Relaxed structures: InGaSSe

In a sheet of InGaSSe, every In atom was replaced by Na, Ag or Tl. Each began in the structure of InGaSSe, and the atoms and the in-plane lattice relaxed within its symmetry.

A sheet of NaGaSSe, unstable to distortion according to a learned potential, relaxed in PBEsol (GPAW):
4
Lattice="-1.8818 -3.2593 0 3.7636 0 0 0 0 18.1637" pbc="T T F"
Se 0 0 6.246
Ga 0 -2.173 7.445
Na 0 -2.173 10.522
S 0 0 12.072

A sheet of AgGaSSe, unstable to distortion according to a learned potential, relaxed in PBEsol (GPAW):
4
Lattice="-1.9729 -3.4171 0 3.9458 0 0 0 0 17.7818" pbc="T T F"
Se 0 0 6.694
Ga 0 -2.278 7.803
Ag 0 -2.278 10.31
S 0 0 10.715

A sheet of TlGaSSe, relaxed in PBEsol (GPAW):
4
Lattice="-1.9165 -3.3195 0 3.833 0 0 0 0 18.0182" pbc="T T F"
Se 0 0 6.509
Ga 0 -2.213 7.659
Tl 0 -2.213 10.266
S 0 0 11.56

A sheet of NaGaSSe, held on the lattice of InGaSSe, relaxed in PBEsol (GPAW):
4
Lattice="-1.8951 -3.2824 0 3.7902 0 0 0 0 18.0069" pbc="T T F"
Se 0 0 6.178
Ga 0 -2.188 7.363
Na 0 -2.188 10.44
S 0 0 11.96
